Relaxed structures: SnSi4C5

One point defect at a time was put into SnSi4C5: Si-on-C antisite (site 1 of 3); Sn interstitial. The perfect cell has 50 atoms. Its lattice was held, and the atoms relaxed.

A neutral Si-on-C antisite (site 1 of 3) in SnSi4C5 (I-4m2), 50-atom cell, relaxed in PBE (VASP):
{"group": "I-4", "cell": {"a": 7.127, "c": 22.702}, "sites": [["C", "4e", 0, 0, 0.1873], ["C", "4e", 0, 0, 0.4045], ["C", "8g", 0.089, 0.7025, 0.5], ["C", "8g", 0.1016, 0.7017, 0.6885], ["C", "8g", 0.1024, 0.6937, 0.9025], ["C", "8g", 0.1027, 0.7002, 0.3116], ["C", "8g", 0.1027, 0.6932, 0.0973], ["Si", "2a", 0, 0, 0], ["Si", "4f", 0, 0.5, 0.0476], ["Si", "4f", 0, 0.5, 0.6449], ["Si", "8g", 0.0958, 0.1995, 0.3562], ["Si", "8g", 0.0995, 0.1996, 0.1426], ["Si", "8g", 0.1041, 0.1972, 0.5477], ["Si", "8g", 0.1131, 0.2273, 0.9461], ["Sn", "2c", 0, 0.5, 0.25], ["Sn", "8g", 0.0996, 0.1994, 0.7503]]}

A neutral Sn interstitial in SnSi4C5 (I-4m2), 50-atom cell, relaxed in PBE (VASP):
51
Lattice="6.3749 0 3.1875 -3.1875 0 6.3749 -1.5937 -11.3508 -4.7812" pbc="T T T"
C -0.001 -9.192 -3.169
C -1.585 -11.296 -1.597
C 1.609 -11.317 -1.602
C 4.777 -11.32 -1.576
Si 0.007 -10.254 -1.591
Si 3.195 -10.262 -1.582
C -1.661 -7.15 -1.559
C 1.711 -7.189 -1.6
Sn 0.063 -5.972 -1.578
C 0.488 -4.396 -0.128
C -3.2 -9.206 0.018
C 0 -9.204 0
C 3.177 -9.223 0.016
Si -1.61 -8.171 0.038
Si 1.601 -8.156 0.036
Si 4.739 -8.178 0.022
Si 1.798 -3.171 0.022
C -1.589 -11.309 1.617
C 1.598 -11.249 1.592
Si -3.189 -10.255 1.615
Si 0.002 -10.24 1.611
Si 3.192 -10.243 1.596
C -1.566 -7.168 1.621
C 1.567 -7.099 1.585
Sn 3.164 -5.654 1.607
Sn -0.048 -5.613 1.598
C 1.597 -2.13 1.597
Si 3.207 -1.051 1.611
Si 0.004 -1.026 1.6
Si 5.655 -3.585 1.918
C 0.026 -9.218 3.202
Si -1.547 -8.191 3.188
Si 1.59 -8.123 3.187
C -0.21 -4.194 3.216
Si 1.363 -3.201 3.153
C 2.493 -4.581 3.288
Si -1.66 -3.098 3.325
Sn 4.291 -3.625 3.823
C 1.565 -2.04 4.661
C 1.525 -7.164 4.837
Sn 0.02 -5.63 4.781
Si -0.002 -0.966 4.779
Si 3.163 -0.951 4.794
Sn 3.14 -5.828 4.938
C -1.567 -2.037 4.864
C 4.731 -1.941 5.007
Si 1.573 -3.083 6.163
C 0.15 -4.205 6.393
C 3.104 -4.099 6.562
C 1.691 -1.979 7.739
Si 3.232 -0.935 7.948
